Relaxed structures: ScGa3Al2N6

In ScGa3Al2N6, one N atom in 24 (site 2 of 4) was replaced by C, O or P. All runs used one cell of 48 atoms, in which the atoms and the lattice relaxed.

ScGa3Al2N6 (R3), relaxed in r2SCAN:
{"group": "R3", "cell": {"a": 5.591, "c": 15.253}, "sites": [["Al", "3a", 0, 0, 0.0017], ["Al", "3a", 0, 0, 0.6636], ["Ga", "9b", 0.0028, 0.3439, 0.4996], ["N", "3a", 0, 0, 0.2062], ["N", "3a", 0, 0, 0.5355], ["N", "3a", 0, 0, 0.8774], ["N", "9b", 0.0026, 0.3664, 0.3716], ["Sc", "3a", 0, 0, 0.3421]]}

ScGa3Al2N6 (R3), relaxed in PBEsol:
{"group": "R3", "cell": {"a": 5.59, "c": 15.249}, "sites": [["Al", "3a", 0, 0, 0.0018], ["Al", "3a", 0, 0, 0.6637], ["Ga", "9b", 0.0027, 0.3433, 0.4997], ["N", "3a", 0, 0, 0.2062], ["N", "3a", 0, 0, 0.5356], ["N", "3a", 0, 0, 0.8772], ["N", "9b", 0.0027, 0.3644, 0.3716], ["Sc", "3a", 0, 0, 0.3417]]}

ScGa3Al2N6 (R3), relaxed in r2SCAN+rVV10:
{"group": "R3", "cell": {"a": 5.583, "c": 15.213}, "sites": [["Al", "3a", 0, 0, 0.0016], ["Al", "3a", 0, 0, 0.6634], ["Ga", "9b", 0.0027, 0.3441, 0.4997], ["N", "3a", 0, 0, 0.2064], ["N", "3a", 0, 0, 0.5351], ["N", "3a", 0, 0, 0.8773], ["N", "9b", 0.0027, 0.3668, 0.3715], ["Sc", "3a", 0, 0, 0.3426]]}

ScGa3Al2N6 (R3), relaxed in r2SCANh:
{"group": "R3", "cell": {"a": 5.581, "c": 15.209}, "sites": [["Al", "3a", 0, 0, 0.3365], ["Al", "3a", 0, 0, 0.9984], ["Ga", "9b", 0.0108, 0.3361, 0.8336], ["N", "3a", 0, 0, 0.1227], ["N", "3a", 0, 0, 0.4649], ["N", "3a", 0, 0, 0.7938], ["N", "9b", 0.0333, 0.336, 0.9617], ["Sc", "3a", 0, 0, 0.6577]]}

ScGa3Al2N6 (R3), relaxed in HSE06:
{"group": "R3", "cell": {"a": 5.59, "c": 15.236}, "sites": [["Al", "3a", 0, 0, 0.0018], ["Al", "3a", 0, 0, 0.6636], ["Ga", "9b", 0.0028, 0.3439, 0.4998], ["N", "3a", 0, 0, 0.2061], ["N", "3a", 0, 0, 0.5354], ["N", "3a", 0, 0, 0.8773], ["N", "9b", 0.0027, 0.3656, 0.3715], ["Sc", "3a", 0, 0, 0.3418]]}

C substituting for N (site 2 of 4) in ScGa3Al2N6 (R3), 1 in 24, spin-polarized, relaxed in r2SCAN:
{"group": "R3", "cell": {"a": 11.225, "c": 15.218}, "sites": [["Al", "3a", 0, 0, 0.0016], ["Al", "3a", 0, 0, 0.6686], ["Al", "9b", 0.0001, 0.4998, 0.0012], ["Al", "9b", 0.0007, 0.5001, 0.6635], ["C", "3a", 0, 0, 0.5275], ["Ga", "9b", 0.0046, 0.838, 0.1669], ["Ga", "9b", 0.0061, 0.3382, 0.1665], ["Ga", "9b", 0.1602, 0.6681, 0.1668], ["Ga", "9b", 0.1647, 0.1617, 0.8338], ["N", "3a", 0, 0, 0.2078], ["N", "3a", 0, 0, 0.8768], ["N", "9b", 0.0001, 0.4994, 0.5349], ["N", "9b", 0.0026, 0.5015, 0.8769], ["N", "9b", 0.0165, 0.3486, 0.0379], ["N", "9b", 0.0166, 0.8492, 0.0382], ["N", "9b", 0.1497, 0.6682, 0.037], ["N", "9b", 0.1656, 0.1502, 0.7048], ["N", "9b", 0.1677, 0.8315, 0.5396], ["Sc", "3a", 0, 0, 0.3454], ["Sc", "9b", 0.167, 0.8329, 0.6759]]}

C substituting for N (site 2 of 4) in ScGa3Al2N6 (R3), 1 in 24, spin-polarized, relaxed in PBEsol:
{"group": "R3", "cell": {"a": 11.228, "c": 15.179}, "sites": [["Al", "3a", 0, 0, 0.0018], ["Al", "3a", 0, 0, 0.6658], ["Al", "9b", 0.0011, 0.5002, 0.6636], ["Al", "9b", 0.1667, 0.3337, 0.3348], ["C", "3a", 0, 0, 0.5273], ["Ga", "9b", 0.0043, 0.8379, 0.1675], ["Ga", "9b", 0.0058, 0.3381, 0.1666], ["Ga", "9b", 0.1609, 0.6679, 0.1669], ["Ga", "9b", 0.1644, 0.1616, 0.8336], ["N", "3a", 0, 0, 0.2091], ["N", "3a", 0, 0, 0.8767], ["N", "9b", 0.0002, 0.4995, 0.5347], ["N", "9b", 0.0024, 0.5014, 0.8765], ["N", "9b", 0.0155, 0.3477, 0.0377], ["N", "9b", 0.0157, 0.8485, 0.0384], ["N", "9b", 0.1499, 0.6682, 0.0365], ["N", "9b", 0.1652, 0.151, 0.7045], ["N", "9b", 0.1676, 0.8314, 0.5396], ["Sc", "3a", 0, 0, 0.3479], ["Sc", "9b", 0.1668, 0.8327, 0.676]]}

C substituting for N (site 2 of 4) in ScGa3Al2N6 (R3), 1 in 24, spin-polarized, relaxed in r2SCAN+rVV10:
{"group": "R3", "cell": {"a": 11.209, "c": 15.176}, "sites": [["Al", "3a", 0, 0, 0.0015], ["Al", "3a", 0, 0, 0.6682], ["Al", "9b", 0.0001, 0.4998, 0.0012], ["Al", "9b", 0.0008, 0.5001, 0.6633], ["C", "3a", 0, 0, 0.5272], ["Ga", "9b", 0.0047, 0.8381, 0.167], ["Ga", "9b", 0.0062, 0.3384, 0.1665], ["Ga", "9b", 0.1601, 0.668, 0.1669], ["Ga", "9b", 0.1647, 0.1616, 0.8339], ["N", "3a", 0, 0, 0.208], ["N", "3a", 0, 0, 0.8767], ["N", "9b", 0.0001, 0.4994, 0.5345], ["N", "9b", 0.0026, 0.5015, 0.8768], ["N", "9b", 0.0166, 0.3488, 0.0379], ["N", "9b", 0.0168, 0.8494, 0.0381], ["N", "9b", 0.1495, 0.6682, 0.037], ["N", "9b", 0.1656, 0.1501, 0.7047], ["N", "9b", 0.1677, 0.8315, 0.5398], ["Sc", "3a", 0, 0, 0.346], ["Sc", "9b", 0.167, 0.8329, 0.6764]]}

C substituting for N (site 2 of 4) in ScGa3Al2N6 (R3), 1 in 24, spin-polarized, relaxed in r2SCANh:
{"group": "R3", "cell": {"a": 11.202, "c": 15.185}, "sites": [["Al", "3a", 0, 0, 0.0015], ["Al", "3a", 0, 0, 0.67], ["Al", "9b", 0.0003, 0.4999, 0.0012], ["Al", "9b", 0.0005, 0.5, 0.6634], ["C", "3a", 0, 0, 0.5271], ["Ga", "9b", 0.0047, 0.8381, 0.1668], ["Ga", "9b", 0.0062, 0.3383, 0.1665], ["Ga", "9b", 0.1598, 0.6681, 0.1668], ["Ga", "9b", 0.1648, 0.1618, 0.834], ["N", "3a", 0, 0, 0.2074], ["N", "3a", 0, 0, 0.8767], ["N", "9b", 0.0027, 0.5015, 0.8769], ["N", "9b", 0.0166, 0.3487, 0.038], ["N", "9b", 0.0167, 0.8492, 0.0381], ["N", "9b", 0.1499, 0.6682, 0.0372], ["N", "9b", 0.1657, 0.1503, 0.7049], ["N", "9b", 0.1661, 0.3334, 0.868], ["N", "9b", 0.1677, 0.8315, 0.5397], ["Sc", "3a", 0, 0, 0.3446], ["Sc", "9b", 0.167, 0.3341, 0.676]]}

C substituting for N (site 2 of 4) in ScGa3Al2N6 (R3), 1 in 24, spin-polarized, relaxed in HSE06:
{"group": "R3", "cell": {"a": 11.221, "c": 15.213}, "sites": [["Al", "3a", 0, 0, 0.0016], ["Al", "3a", 0, 0, 0.6705], ["Al", "9b", 0.0003, 0.4999, 0.0013], ["Al", "9b", 0.0005, 0.5, 0.6635], ["C", "3a", 0, 0, 0.5273], ["Ga", "9b", 0.0046, 0.838, 0.1669], ["Ga", "9b", 0.0061, 0.3382, 0.1666], ["Ga", "9b", 0.1597, 0.6682, 0.1669], ["Ga", "9b", 0.1648, 0.162, 0.8342], ["N", "3a", 0, 0, 0.2073], ["N", "3a", 0, 0, 0.8767], ["N", "9b", 0.0027, 0.5015, 0.8769], ["N", "9b", 0.016, 0.3482, 0.0379], ["N", "9b", 0.0162, 0.8487, 0.038], ["N", "9b", 0.1504, 0.6682, 0.0371], ["N", "9b", 0.1657, 0.1508, 0.7048], ["N", "9b", 0.1661, 0.3334, 0.8682], ["N", "9b", 0.1677, 0.8315, 0.5396], ["Sc", "3a", 0, 0, 0.344], ["Sc", "9b", 0.167, 0.3342, 0.6755]]}

O substituting for N (site 2 of 4) in ScGa3Al2N6 (R3), 1 in 24, relaxed in r2SCAN:
{"group": "R3", "cell": {"a": 11.209, "c": 15.318}, "sites": [["Al", "3a", 0, 0, 0.0017], ["Al", "3a", 0, 0, 0.6683], ["Al", "9b", 0.0004, 0.4998, 0.6629], ["Al", "9b", 0.1666, 0.3337, 0.3345], ["Ga", "9b", 0.0045, 0.8372, 0.1659], ["Ga", "9b", 0.0056, 0.3377, 0.1656], ["Ga", "9b", 0.1577, 0.6681, 0.1649], ["Ga", "9b", 0.1648, 0.1617, 0.8337], ["N", "3a", 0, 0, 0.2054], ["N", "3a", 0, 0, 0.8776], ["N", "9b", 0.0004, 0.5002, 0.8772], ["N", "9b", 0.0163, 0.3484, 0.0378], ["N", "9b", 0.0166, 0.8484, 0.0381], ["N", "9b", 0.1514, 0.6679, 0.0377], ["N", "9b", 0.1658, 0.1505, 0.7056], ["N", "9b", 0.1661, 0.3335, 0.8687], ["N", "9b", 0.1667, 0.3334, 0.5395], ["O", "3a", 0, 0, 0.5442], ["Sc", "3a", 0, 0, 0.3405], ["Sc", "9b", 0.1664, 0.833, 0.6751]]}

O substituting for N (site 2 of 4) in ScGa3Al2N6 (R3), 1 in 24, relaxed in PBEsol:
{"group": "R3", "cell": {"a": 11.209, "c": 15.307}, "sites": [["Al", "3a", 0, 0, 0.0018], ["Al", "3a", 0, 0, 0.668], ["Al", "9b", 0.0003, 0.4999, 0.6631], ["Al", "9b", 0.1665, 0.3336, 0.3347], ["Ga", "9b", 0.0041, 0.8369, 0.166], ["Ga", "9b", 0.0053, 0.3373, 0.1657], ["Ga", "9b", 0.1576, 0.668, 0.1651], ["Ga", "9b", 0.1647, 0.162, 0.8336], ["N", "3a", 0, 0, 0.2056], ["N", "3a", 0, 0, 0.8774], ["N", "9b", 0.0007, 0.5003, 0.8771], ["N", "9b", 0.0154, 0.3474, 0.0379], ["N", "9b", 0.0156, 0.8474, 0.0381], ["N", "9b", 0.1526, 0.6679, 0.0379], ["N", "9b", 0.1658, 0.1515, 0.7054], ["N", "9b", 0.1661, 0.3335, 0.8689], ["N", "9b", 0.1667, 0.3337, 0.5396], ["O", "3a", 0, 0, 0.5431], ["Sc", "3a", 0, 0, 0.3402], ["Sc", "9b", 0.1665, 0.8331, 0.6748]]}

O substituting for N (site 2 of 4) in ScGa3Al2N6 (R3), 1 in 24, relaxed in r2SCAN+rVV10:
{"group": "R3", "cell": {"a": 11.19, "c": 15.281}, "sites": [["Al", "3a", 0, 0, 0.0017], ["Al", "3a", 0, 0, 0.6682], ["Al", "9b", 0.0003, 0.4998, 0.6628], ["Al", "9b", 0.1665, 0.3337, 0.3345], ["Ga", "9b", 0.0046, 0.8373, 0.1659], ["Ga", "9b", 0.0057, 0.3378, 0.1657], ["Ga", "9b", 0.1579, 0.668, 0.165], ["Ga", "9b", 0.1649, 0.1616, 0.8337], ["N", "3a", 0, 0, 0.2055], ["N", "3a", 0, 0, 0.8776], ["N", "9b", 0.0004, 0.5002, 0.8771], ["N", "9b", 0.0165, 0.3485, 0.0378], ["N", "9b", 0.0167, 0.8485, 0.038], ["N", "9b", 0.1514, 0.6679, 0.0377], ["N", "9b", 0.1659, 0.1503, 0.7056], ["N", "9b", 0.1661, 0.3335, 0.8684], ["N", "9b", 0.1666, 0.3333, 0.5397], ["O", "3a", 0, 0, 0.5441], ["Sc", "3a", 0, 0, 0.3407], ["Sc", "9b", 0.1664, 0.833, 0.6755]]}

O substituting for N (site 2 of 4) in ScGa3Al2N6 (R3), 1 in 24, relaxed in HSE06:
{"group": "R3", "cell": {"a": 11.206, "c": 15.306}, "sites": [["Al", "3a", 0, 0, 0.0018], ["Al", "3a", 0, 0, 0.6684], ["Al", "9b", 0.0003, 0.4998, 0.663], ["Al", "9b", 0.1666, 0.3338, 0.3346], ["Ga", "9b", 0.0044, 0.8371, 0.1661], ["Ga", "9b", 0.0057, 0.3377, 0.1658], ["Ga", "9b", 0.1579, 0.6681, 0.165], ["Ga", "9b", 0.1647, 0.1618, 0.8339], ["N", "3a", 0, 0, 0.2054], ["N", "3a", 0, 0, 0.8776], ["N", "9b", 0.0004, 0.5004, 0.8771], ["N", "9b", 0.0158, 0.3479, 0.0377], ["N", "9b", 0.016, 0.8479, 0.038], ["N", "9b", 0.1519, 0.6679, 0.0376], ["N", "9b", 0.1658, 0.1509, 0.7057], ["N", "9b", 0.166, 0.3335, 0.8687], ["N", "9b", 0.1666, 0.8332, 0.5394], ["O", "3a", 0, 0, 0.5443], ["Sc", "3a", 0, 0, 0.3404], ["Sc", "9b", 0, 0.5003, 0.3415]]}

P substituting for N (site 2 of 4) in ScGa3Al2N6 (R3), 1 in 24, relaxed in r2SCAN:
{"group": "R3", "cell": {"a": 11.27, "c": 15.415}, "sites": [["Al", "3a", 0, 0, 0.0022], ["Al", "3a", 0, 0, 0.6816], ["Al", "9b", 0.0023, 0.5, 0.6624], ["Al", "9b", 0.1674, 0.8317, 0.3326], ["Ga", "9b", 0.0022, 0.8394, 0.1673], ["Ga", "9b", 0.0062, 0.3394, 0.1651], ["Ga", "9b", 0.1416, 0.668, 0.1591], ["Ga", "9b", 0.1632, 0.1626, 0.8358], ["N", "3a", 0, 0, 0.2099], ["N", "3a", 0, 0, 0.8784], ["N", "9b", 0.0001, 0.3176, 0.3709], ["N", "9b", 0.0057, 0.5029, 0.8757], ["N", "9b", 0.016, 0.8492, 0.0391], ["N", "9b", 0.1456, 0.6683, 0.0333], ["N", "9b", 0.1643, 0.3335, 0.869], ["N", "9b", 0.1673, 0.1527, 0.7096], ["N", "9b", 0.1684, 0.8296, 0.5404], ["P", "3a", 0, 0, 0.5323], ["Sc", "3a", 0, 0, 0.3479], ["Sc", "9b", 0.1659, 0.8325, 0.6756]]}

P substituting for N (site 2 of 4) in ScGa3Al2N6 (R3), 1 in 24, relaxed in PBEsol:
{"group": "R3", "cell": {"a": 11.266, "c": 15.405}, "sites": [["Al", "3a", 0, 0, 0.0023], ["Al", "3a", 0, 0, 0.6821], ["Al", "9b", 0.0024, 0.4999, 0.6625], ["Al", "9b", 0.1675, 0.8317, 0.3325], ["Ga", "9b", 0.0018, 0.8392, 0.1674], ["Ga", "9b", 0.006, 0.3393, 0.1651], ["Ga", "9b", 0.1416, 0.668, 0.1589], ["Ga", "9b", 0.1633, 0.163, 0.8359], ["N", "3a", 0, 0, 0.2104], ["N", "3a", 0, 0, 0.8781], ["N", "9b", 0.0001, 0.3186, 0.3708], ["N", "9b", 0.0058, 0.5029, 0.8754], ["N", "9b", 0.0151, 0.8483, 0.0391], ["N", "9b", 0.1466, 0.6682, 0.0331], ["N", "9b", 0.1642, 0.3336, 0.8691], ["N", "9b", 0.1675, 0.1538, 0.7096], ["N", "9b", 0.1684, 0.8296, 0.5406], ["P", "3a", 0, 0, 0.5326], ["Sc", "3a", 0, 0, 0.3482], ["Sc", "9b", 0.1659, 0.8325, 0.6753]]}

P substituting for N (site 2 of 4) in ScGa3Al2N6 (R3), 1 in 24, relaxed in r2SCAN+rVV10:
{"group": "R3", "cell": {"a": 11.252, "c": 15.378}, "sites": [["Al", "3a", 0, 0, 0.0022], ["Al", "3a", 0, 0, 0.6816], ["Al", "9b", 0.0023, 0.4999, 0.6622], ["Al", "9b", 0.1674, 0.8317, 0.3325], ["Ga", "9b", 0.0022, 0.8395, 0.1673], ["Ga", "9b", 0.0064, 0.3396, 0.1652], ["Ga", "9b", 0.1414, 0.668, 0.159], ["Ga", "9b", 0.1633, 0.1625, 0.836], ["N", "3a", 0, 0, 0.21], ["N", "3a", 0, 0, 0.8784], ["N", "9b", 0.0001, 0.3174, 0.3708], ["N", "9b", 0.0057, 0.5029, 0.8756], ["N", "9b", 0.0162, 0.8494, 0.039], ["N", "9b", 0.1455, 0.6683, 0.0331], ["N", "9b", 0.1642, 0.3335, 0.8687], ["N", "9b", 0.1674, 0.1526, 0.7096], ["N", "9b", 0.1684, 0.8296, 0.5407], ["P", "3a", 0, 0, 0.5322], ["Sc", "3a", 0, 0, 0.3482], ["Sc", "9b", 0.1659, 0.8325, 0.676]]}

P substituting for N (site 2 of 4) in ScGa3Al2N6 (R3), 1 in 24, relaxed in r2SCANh:
{"group": "R3", "cell": {"a": 11.249, "c": 15.373}, "sites": [["Al", "3a", 0, 0, 0.0022], ["Al", "3a", 0, 0, 0.6817], ["Al", "9b", 0.0023, 0.4999, 0.6623], ["Al", "9b", 0.1674, 0.8317, 0.3325], ["Ga", "9b", 0.0023, 0.8394, 0.1674], ["Ga", "9b", 0.0063, 0.3395, 0.1652], ["Ga", "9b", 0.1414, 0.668, 0.1591], ["Ga", "9b", 0.1632, 0.1625, 0.836], ["N", "3a", 0, 0, 0.2098], ["N", "3a", 0, 0, 0.8783], ["N", "9b", 0.0001, 0.3175, 0.3709], ["N", "9b", 0.0057, 0.5029, 0.8756], ["N", "9b", 0.0161, 0.8493, 0.0391], ["N", "9b", 0.1455, 0.6683, 0.0333], ["N", "9b", 0.1643, 0.3335, 0.8687], ["N", "9b", 0.1673, 0.1526, 0.7097], ["N", "9b", 0.1684, 0.8295, 0.5404], ["P", "3a", 0, 0, 0.5322], ["Sc", "3a", 0, 0, 0.3479], ["Sc", "9b", 0, 0.5008, 0.3424]]}

P substituting for N (site 2 of 4) in ScGa3Al2N6 (R3), 1 in 24, relaxed in HSE06:
{"group": "R3", "cell": {"a": 11.267, "c": 15.398}, "sites": [["Al", "3a", 0, 0, 0.0023], ["Al", "3a", 0, 0, 0.6819], ["Al", "9b", 0.0023, 0.5, 0.6625], ["Al", "9b", 0.1674, 0.8317, 0.3326], ["Ga", "9b", 0.0021, 0.8393, 0.1676], ["Ga", "9b", 0.0063, 0.3395, 0.1653], ["Ga", "9b", 0.1413, 0.668, 0.159], ["Ga", "9b", 0.1632, 0.1626, 0.8361], ["N", "3a", 0, 0, 0.2099], ["N", "3a", 0, 0, 0.8783], ["N", "9b", 0.0001, 0.318, 0.3708], ["N", "9b", 0.0057, 0.503, 0.8756], ["N", "9b", 0.0155, 0.8488, 0.039], ["N", "9b", 0.146, 0.6683, 0.0332], ["N", "9b", 0.1642, 0.3335, 0.8689], ["N", "9b", 0.1673, 0.1531, 0.7096], ["N", "9b", 0.1684, 0.8295, 0.5404], ["P", "3a", 0, 0, 0.5325], ["Sc", "3a", 0, 0, 0.3477], ["Sc", "9b", 0, 0.5008, 0.3419]]}
